Crystal record: CaLaAuCd (F-43m)

CaLaAuCd was built from CaLaAuZn (F-43m) by replacing Zn by Cd.

How was it computed?
Structure relaxed by PBEsol in the program GPAW. Also run on that structure: the hybrid HSE06 (VASP). Relaxed separately: the machine-learned potential PET-OMAD-S and r2SCAN (VASP).

Computing times, on virtual CPUs of a shared Intel Xeon server
Method | k-points | One run
PBEsol (GPAW) | 9×9×9 | 62 s on 2 CPUs
r2SCAN (VASP) | 9×9×9 | not given
SCAN+rVV10 (VASP) | 9×9×9 | not given
HSE06 (VASP) | 8×8×8 | not given
HSEsol (VASP) | 8×8×8 | not given
PET-OMAD-S | n/a | under 1 s on 1 CPU
One run is the wall time to compute the 4-atom cell from scratch, at fixed geometry with those k-points, plus any analysis of its bands, orbitals and charges, which differs between methods. HSE06 (VASP) takes its exact exchange from every second k-point along each axis. HSEsol (VASP) takes its exact exchange from every second k-point along each axis.

The Fermi velocity is from interpolated bands, which at times puts it 10 to 20% too low. HSE06 tends to make a metal's bands too wide and its moments too large, so a GGA is often nearer to measurement. The density of states is a broadened average over interpolated bands, and can be 20% or more from the value at the Fermi level itself.

What does the calculation predict?
Property | PBEsol | HSE06 | PET-OMAD-S | r2SCAN
Formation energy (eV/atom) | −0.552 | n/a | −0.575 | −0.615
Volume per atom (Å³) | 25.88 | n/a | 26.05 | 26.88
Bulk modulus (GPa) | 57 | n/a | 55 | 54
Density of states at E_F (states/eV per atom) | 0.71 | 0.55 | n/a | 0.69
Shear modulus (GPa) | 21 | n/a | 22 | 20
Debye temperature from elasticity (K) | 186 | n/a | 189 | 181
Highest phonon at Γ (cm⁻¹) | 168 | n/a | 165 | 166
Mean Fermi velocity (10⁵ m/s) | 4.2 | 5.1 | n/a | 4.6

It has no band gap in PBEsol. It has none in HSE06 or HSEsol either.

What is known of its stability?
At 0 K, PBEsol finds no imaginary vibration at the zone centre.

Where are the atoms?
The crystal is cubic (F-43m). Its primitive cell in POSCAR format:
CaLaAuCd
1.0
0 3.7268 3.7268
3.7268 0 3.7268
3.7268 3.7268 0
Ca Cd La Au
1 1 1 1
Direct
0 0 0
0.25 0.25 0.25
0.5 0.5 0.5
0.75 0.75 0.75